Hf4S4Te3Se (Cm)

Hf4S4Te3Se was derived from HfSSe (P21/m; itself made from HfSe2 by substitution) by replacing 75% of the Se by Te in an ordered pattern.

We optimised the atoms and lattice with plane-wave PBE+D3(BJ) in VASP, keeping the symmetry.

Computing times, on virtual CPUs of a shared server
Method | k-points | One run
PBE+D3(BJ) (VASP) | 6×6×6 | 2.9 min on 6 CPUs
One run is the wall time to compute the 12-atom cell from scratch, at fixed geometry with those k-points, plus any analysis of its bands, orbitals and charges, which differs between methods.

The density of states is a broadened average over interpolated bands, and can be 20% or more from the value at the Fermi level itself. The formation energy's elemental references include the S8 molecule.

{"space_group": "Cm (No. 8)", "abc_angstrom": [12.837, 7.445, 8.77], "angles": [90, 132.97, 90], "sites": [["S", "4b", 0.3136, 0.2513, 0.1016], ["S", "2a", 0.9317, 0, 0.8976], ["S", "2a", 0.4342, 0, 0.9004], ["Se", "2a", 0.0499, 0, 0.5967], ["Te", "2a", 0.5309, 0, 0.6039], ["Te", "4b", 0.2173, 0.2528, 0.3983], ["Hf", "4b", 0.2553, 0.2473, 0.7616], ["Hf", "2a", 0.9928, 0, 0.2422], ["Hf", "2a", 0.4882, 0, 0.2363]]}

Its PBE+D3(BJ) energy of mixing from HfSSe and HfSTe in the P21/m structure is +4 meV/atom.

Property | PBE+D3(BJ)
Formation energy (eV/atom) | −1.303
Volume per atom (Å³) | 25.55
Density of states within 0.4 eV of E_F (states/eV per atom) | 0.14

It has no band gap in PBE+D3(BJ), and the states at the Fermi level are mainly Hf d and Te p.